In3BSb4 (I-42m)

This crystal was derived from In3GaSb4 (I-42m) by replacing Ga by B.

We optimised the atoms and lattice with plane-wave r2SCAN in our DFT code, keeping the symmetry. For comparison we relaxed it with the hybrid HSE06 (our DFT code) and PBEsol (our DFT code).

Computing times, on virtual CPUs of a shared AMD EPYC server
Method | k-points | One run
r2SCAN (our DFT code) | 8×8×8 | 2.2 min on 1 CPU
PBEsol (our DFT code) | 8×8×8 | 94 s on 1 CPU
MS-PBEl (VASP) | 8×8×8 | not given
SCAN (VASP) | 8×8×8 | not given
PBE0-1/3 (VASP) | 3×3×3 | not given
HSE06 (our DFT code) | 8×8×8 | 55 s on 16 CPUs
One run is the wall time to compute the 8-atom cell from scratch, at fixed geometry with those k-points, plus any analysis of its bands, orbitals and charges, which differs between methods. Semilocal runs correct the energies, forces and stresses of PBE0-1/3 (VASP) for a coarse k-mesh, and a single run's time leaves them out.

Spin-orbit coupling is left out of the properties listed below, though the crystal holds Sb. The hardness isn't simulated, but is estimated as 0.151 times the shear modulus, by Teter's empirical rule. In tests on known covalent crystals, that was typically within 20% of the measured hardness, and at times 50% off. It leaves out the hardening of real samples by alloying, dopants and other defects.

The crystal is tetragonal, I-42m (No. 121), with a = 6.244 Å, c = 12.328 Å. Its sites are B 2b (0, 0, 1/2); In 2a (0, 0, 0), 4d (0, 1/2, 1/4); Sb 8i (0.288, 0.288, 0.1112).

Band gap (eV): r2SCAN gives 0.16, HSE06 gives 0.50, PBEsol gives 0.00
Formation energy (eV/atom): r2SCAN gives −0.013, HSE06 gives 0.003, PBEsol gives 0.113
Volume per atom (Å³): r2SCAN gives 30.04, HSE06 gives 29.79, PBEsol gives 29.48
Bulk modulus (GPa): PBEsol gives 52
Vickers hardness estimate (GPa): PBEsol gives 4.0

The r2SCAN gap is so narrow that the bands may be crossed or inverted. PBE0-1/3 typically makes a semiconductor's gap 1.1 eV too wide. The hybrid PBE0-1/3 in the program VASP disagrees on the band gap, giving 1.59 eV. The machine-learned potential MACE-MPA-0 disagrees on the Vickers hardness estimate, giving 2.7 GPa.

At 0 K, r2SCAN finds no imaginary vibration at the zone centre.